Relaxed structures: HfSTe

The amount of Bi in a sheet of HfSTe was varied, by putting it in place of one Te atom in cells of 36, 21 and 12 atoms. In each cell the atoms and the in-plane lattice relaxed.

Bi substituting for Te in a sheet of HfSTe, 8.33% Bi, relaxed in PBE (VASP):
36
Lattice="0 13.1209 0 -11.3631 -6.5605 0 0 0 16.2318" pbc="T T F"
Bi 0 0 6.328
Te -9.5 -3.317 6.516
Te -5.686 -3.283 6.499
Te -7.575 0 6.493
Te -3.74 -0.008 6.516
Te -1.863 3.243 6.516
Te -9.486 3.325 6.516
Te -5.677 3.278 6.499
Te -7.623 6.553 6.516
Te -3.788 6.56 6.493
Te 0 6.566 6.499
Te -1.877 9.886 6.516
Hf -7.59 -2.197 8.403
Hf -3.803 -2.196 8.429
Hf -9.471 1.111 8.403
Hf -5.666 1.086 8.403
Hf -7.56 4.365 8.429
Hf -3.773 4.364 8.403
Hf 0 4.392 8.429
Hf -5.698 7.646 8.403
Hf -1.892 7.671 8.403
Hf -9.485 -5.476 8.484
Hf -1.878 1.084 8.484
Hf 0 10.953 8.484
S -7.571 -4.371 9.718
S -9.466 -1.082 9.702
S -5.693 -1.096 9.702
S -7.567 2.179 9.702
S -3.792 2.189 9.718
S -5.67 5.464 9.702
S -1.897 5.478 9.702
S -3.796 8.739 9.702
S 0 8.742 9.718
S -1.918 -1.107 9.754
S 0 2.215 9.754
S -9.445 5.453 9.754

Bi substituting for Te in a sheet of HfSTe, 14.3% Bi, relaxed in PBE (VASP):
21
Lattice="-9.434 3.268 0 1.8868 -9.8041 0 0 0 16.2318" pbc="T T F"
Bi 0 0 6.302
Te 0.013 -6.568 6.499
Te -3.808 -6.531 6.499
Te -5.693 -3.289 6.502
Te -1.865 -3.24 6.499
Te -7.549 0.039 6.502
Te -3.739 -0.018 6.502
Hf -1.887 -5.447 8.403
Hf -7.564 -2.151 8.418
Hf -3.789 -2.207 8.418
Hf -5.628 1.09 8.418
Hf 0.014 -8.733 8.468
Hf -5.683 -5.45 8.468
Hf 0.009 -2.157 8.468
S -1.879 -7.618 9.722
S -3.771 -4.368 9.722
S -0.011 -4.354 9.722
S -7.554 -4.329 9.743
S -5.66 -1.089 9.718
S -1.908 -1.109 9.743
S -7.52 2.17 9.743

Bi substituting for Te in a sheet of HfSTe, 25% Bi, relaxed in PBE (VASP):
12
Lattice="7.4972 0 0 -3.7486 6.4928 0 0 0 16.2318" pbc="T T F"
Bi 0 0 6.261
Te -1.867 3.251 6.492
Te 1.867 3.251 6.492
Te 0 6.484 6.492
Hf 0 4.329 8.44
Hf 1.882 1.086 8.454
Hf 5.615 1.086 8.454
Hf 3.749 4.32 8.454
S 0 2.168 9.751
S 3.749 2.164 9.769
S -1.871 5.409 9.751
S 1.871 5.409 9.751
